TbCr6Ge6 (P6/mmm)

The starting structure is Materials Project mp-1105082.

VASP relaxed the atoms and the lattice in PBE, with PBE PAW potentials (Cr_pv, Ge_d, Tb_3), a 520 eV cutoff, Gaussian smearing of 0.1 eV and 6×6×3 k-points along the computed cell's own vectors. The spins are collinear and spin–orbit coupling is left out, so no moment has an orbital part. An atom's moment is the part within a sphere round it, so the atoms' moments needn't add up to the cell's.

Computing times, on virtual CPUs of a shared Intel Xeon server
Method | k-points | Work | Runs | Total CPU time
PBE (VASP) | 6×6×3 | 1 cell of 13 atoms, relaxed | 5 | 3 h
A total includes any relaxation, mostly from another method's geometry, and further runs for band edges, spin states, other properties or references, whose cells and meshes can differ.

The 4f electrons of Tb are frozen in the core, as in Tb³⁺, so no computed moment includes theirs. By Hund's rules the free ion has 9 μB, from spin and orbit together, and a crystal's field can lower that. The PBE formation energy is against the pure elements, each relaxed by the same method, and has no fitted corrections. In a test on known compounds, such values lay typically 0.05 eV per atom from measured enthalpies, and over 0.18 in one case of ten. It doesn't show whether the crystal is stable against other compounds.

The crystal is hexagonal, P6/mmm (No. 191), with a = 5.110 Å, c = 8.321 Å. These and the sites are of the conventional cell, and the computed one has 13 atoms.

Element | Site | Position | Spin moment in PBE, without the 4f electrons of Tb (μB)
Cr | 6i | 0, 1/2, 0.2505 | 0.00
Ge | 2c | 1/3, 2/3, 0 | 0.00
Ge | 2d | 1/3, 2/3, 1/2 | 0.00
Ge | 2e | 0, 0, 0.3463 | 0.00
Tb | 1a | 0, 0, 0 | 0.00

Net spin moment of the 13-atom cell, without the 4f electrons of Tb: PBE gives 0.01 μB
Formation energy: PBE gives −0.186 eV/atom
Volume: PBE gives 14.48 Å³ per atom

In PBE the state given has no atom with a moment of 0.1 μB or more, and no gap or one of under 0.1 eV. Its spins started with sizes of 3 μB on Cr. The crystal was first relaxed from a start with parallel spins, and two other patterns of signs were then tried at that geometry. Both ended with much the same moments as the first. An order that wasn't tried may lie lower. The relaxation kept the symmetry of the atoms and their starting spins. Any distortions of under 0.02 Å were then averaged out.